BeZn3SeTe3 (R3m)

BeZn3SeTe3 was derived from MgZn3SeTe3 (R3m; itself made from ZnTe by substitution) by replacing Mg by Be.

How was it computed?
Our DFT code relaxed the cell in r2SCAN, with our DFT code's soft PAW datasets, plane waves to 500 eV, Gaussian smearing of 0.02 eV. That geometry also served for G0W0@HSE06 (VASP). A copy was also relaxed with PBEsol (our DFT code).

Computing times, on virtual CPUs of a shared AMD EPYC server
Method | k-points | One run
r2SCAN (our DFT code) | 6×6×6 | 70 s on 1 CPU
PBEsol (our DFT code) | 6×6×6 | 42 s on 1 CPU
HSE06 (our DFT code) | 4×4×4 | 75 s on 2 CPUs
G0W0@HSE06 (VASP) | 3×3×3 | not given
evGW0@r2SCAN (VASP) | 3×3×3 | not given
One run is the wall time to compute the 8-atom cell from scratch, at fixed geometry with those k-points, plus any analysis of its bands, orbitals and charges, which differs between methods.

The G0W0@HSE06 gap is rough, as its basis and k-mesh aren't fully converged. Spin-orbit coupling is left out of the properties listed below, though the crystal holds Te.

What does the calculation predict?
Band gap (eV): r2SCAN gives 1.67, G0W0@HSE06 gives 2.40, PBEsol gives 1.15
Formation energy (eV/atom): r2SCAN gives −0.547, PBEsol gives −0.396
Volume per atom (Å³): r2SCAN gives 25.79, PBEsol gives 25.19
Mean static permittivity: r2SCAN gives 10.7
Bulk modulus (GPa): PBEsol gives 55
Harmonic-mean electron mass (m_e): r2SCAN gives 0.194, PBEsol gives 0.156

In r2SCAN the gap is direct; the valence edge is mainly Te p. The self-consistent evGW0@r2SCAN in the program VASP gives a band gap of 2.34 eV.

What is known of its stability?
At 0 K, r2SCAN finds no imaginary vibration at the zone centre.

Where are the atoms?
The crystal is trigonal (R3m). Its primitive cell in fractional coordinates:
a, b, c = 4.178, 4.178, 13.86 Å; α, β, γ = 98.67°, 90°, 60°
Be 0.6222 0.7557 0.1335
Zn 0.881 0.2381 0.3571
Zn 0.1263 0.7473 0.621
Zn 0.3718 0.2563 0.8845
Se 0.9409 0.1183 0.1774
Te 0.1904 0.6191 0.4287
Te 0.4359 0.1282 0.6923
Te 0.6815 0.637 0.9555

Be has 3 Se at 2.49 and 1 Te at 2.43 Å.